Relaxed structures: Si3P4

Biaxial strain was applied to Si3P4 in the (110) plane. Positive strain is tensile. The atoms and the rest of the lattice relaxed, so that the only stress is the imposed one.

Si3P4 (P-43m), relaxed in vdW-DF (SIESTA):
{"group": "P-43m", "cell": {"a": 5.19}, "sites": [["P", "4e", 0.2265, 0.2265, 0.2265], ["Si", "3c", 0, 0.5, 0.5]]}

Si3P4 (P-43m), -1.5% biaxial strain in the (110) plane, relaxed in r2SCAN (VASP):
{"group": "Cmm2", "cell": {"a": 7.071, "b": 7.225, "c": 5.0}, "sites": [["P", "4d", 0.2248, 0, 0.7738], ["P", "4e", 0, 0.2279, 0.2244], ["Si", "2b", 0, 0.5, 0.0008], ["Si", "4c", 0.25, 0.25, 0.5014]]}

Si3P4 (P-43m), -1.5% biaxial strain in the (110) plane, relaxed in PBEsol (Quantum ESPRESSO):
{"group": "Cmm2", "cell": {"a": 7.006, "b": 7.163, "c": 4.954}, "sites": [["P", "4d", 0.2178, 0, 0.7806], ["P", "4e", 0, 0.221, 0.2172], ["Si", "2b", 0, 0.5, 0.0011], ["Si", "4c", 0.25, 0.25, 0.5017]]}

Si3P4 (P-43m), -1.5% biaxial strain in the (110) plane, relaxed in vdW-DF (SIESTA):
{"group": "Cmm2", "cell": {"a": 7.228, "b": 7.385, "c": 5.111}, "sites": [["P", "4d", 0.2239, 0, 0.7747], ["P", "4e", 0, 0.2271, 0.2236], ["Si", "2b", 0, 0.5, 0.0009], ["Si", "4c", 0.25, 0.25, 0.5013]]}

Si3P4 (P-43m), -0.75% biaxial strain in the (110) plane, relaxed in r2SCAN (VASP):
{"group": "Cmm2", "cell": {"a": 7.125, "b": 7.201, "c": 5.038}, "sites": [["P", "4d", 0.2262, 0, 0.7731], ["P", "4e", 0, 0.2277, 0.226], ["Si", "2b", 0, 0.5, 0.0004], ["Si", "4c", 0.25, 0.25, 0.5007]]}

Si3P4 (P-43m), -0.75% biaxial strain in the (110) plane, relaxed in PBEsol (Quantum ESPRESSO):
{"group": "Cmm2", "cell": {"a": 7.059, "b": 7.136, "c": 4.992}, "sites": [["P", "4d", 0.2193, 0, 0.7799], ["P", "4e", 0, 0.2208, 0.219], ["Si", "2b", 0, 0.5, 0.0005], ["Si", "4c", 0.25, 0.25, 0.5008]]}

Si3P4 (P-43m), -0.75% biaxial strain in the (110) plane, relaxed in vdW-DF (SIESTA):
{"group": "Cmm2", "cell": {"a": 7.283, "b": 7.361, "c": 5.15}, "sites": [["P", "4d", 0.2253, 0, 0.7741], ["P", "4e", 0, 0.2268, 0.2251], ["Si", "2b", 0, 0.5, 0.0004], ["Si", "4c", 0.25, 0.25, 0.5006]]}

Si3P4 (P-43m), +0.75% biaxial strain in the (110) plane, relaxed in r2SCAN (VASP):
{"group": "Cmm2", "cell": {"a": 7.16, "b": 7.233, "c": 5.114}, "sites": [["P", "4d", 0.2275, 0, 0.7709], ["P", "4e", 0, 0.229, 0.2283], ["Si", "2b", 0, 0.5, 0.0004], ["Si", "4c", 0.25, 0.25, 0.5006]]}

Si3P4 (P-43m), +0.75% biaxial strain in the (110) plane, relaxed in PBEsol (Quantum ESPRESSO):
{"group": "Cmm2", "cell": {"a": 7.092, "b": 7.166, "c": 5.067}, "sites": [["P", "4d", 0.2208, 0, 0.7775], ["P", "4e", 0, 0.2223, 0.2216], ["Si", "2b", 0, 0.5, 0.0004], ["Si", "4c", 0.25, 0.25, 0.5007]]}

Si3P4 (P-43m), +0.75% biaxial strain in the (110) plane, relaxed in vdW-DF (SIESTA):
{"group": "Cmm2", "cell": {"a": 7.322, "b": 7.393, "c": 5.228}, "sites": [["P", "4d", 0.2263, 0, 0.7721], ["P", "4e", 0, 0.2278, 0.2272], ["Si", "2b", 0, 0.5, 0.0003], ["Si", "4c", 0.25, 0.25, 0.5005]]}

Si3P4 (P-43m), +1.5% biaxial strain in the (110) plane, relaxed in r2SCAN (VASP):
{"group": "Cmm2", "cell": {"a": 7.142, "b": 7.287, "c": 5.153}, "sites": [["P", "4d", 0.2275, 0, 0.7694], ["P", "4e", 0, 0.2303, 0.2291], ["Si", "2b", 0, 0.5, 0.0007], ["Si", "4c", 0.25, 0.25, 0.5011]]}

Si3P4 (P-43m), +1.5% biaxial strain in the (110) plane, relaxed in PBEsol (Quantum ESPRESSO):
{"group": "Cmm2", "cell": {"a": 7.074, "b": 7.219, "c": 5.105}, "sites": [["P", "4d", 0.2208, 0, 0.7759], ["P", "4e", 0, 0.2237, 0.2224], ["Si", "2b", 0, 0.5, 0.0008], ["Si", "4c", 0.25, 0.25, 0.5013]]}

Si3P4 (P-43m), +1.5% biaxial strain in the (110) plane, relaxed in vdW-DF (SIESTA):
{"group": "Cmm2", "cell": {"a": 7.305, "b": 7.448, "c": 5.267}, "sites": [["P", "4d", 0.2261, 0, 0.7708], ["P", "4e", 0, 0.229, 0.2279], ["Si", "2b", 0, 0.5, 0.0006], ["Si", "4c", 0.25, 0.25, 0.5009]]}

Si3P4 (P-43m), +1.5% biaxial strain in the (110) plane, other dimensions held, relaxed in r2SCAN (VASP):
{"group": "Cmm2", "cell": {"a": 7.179, "b": 7.287, "c": 5.153}, "sites": [["P", "4d", 0.2282, 0, 0.7695], ["P", "4e", 0, 0.2304, 0.2295], ["Si", "2b", 0, 0.5, 0.0005], ["Si", "4c", 0.25, 0.25, 0.5008]]}

Si3P4 (P-43m), +1.5% biaxial strain in the (110) plane, other dimensions held, relaxed in PBEsol (Quantum ESPRESSO):
{"group": "Cmm2", "cell": {"a": 7.113, "b": 7.219, "c": 5.105}, "sites": [["P", "4d", 0.2216, 0, 0.7759], ["P", "4e", 0, 0.2238, 0.2229], ["Si", "2b", 0, 0.5, 0.0005], ["Si", "4c", 0.25, 0.25, 0.501]]}

Si3P4 (P-43m), +1.5% biaxial strain in the (110) plane, other dimensions held, relaxed in vdW-DF (SIESTA):
{"group": "Cmm2", "cell": {"a": 7.338, "b": 7.448, "c": 5.267}, "sites": [["P", "4d", 0.2267, 0, 0.7709], ["P", "4e", 0, 0.229, 0.2281], ["Si", "2b", 0, 0.5, 0.0004], ["Si", "4c", 0.25, 0.25, 0.5007]]}
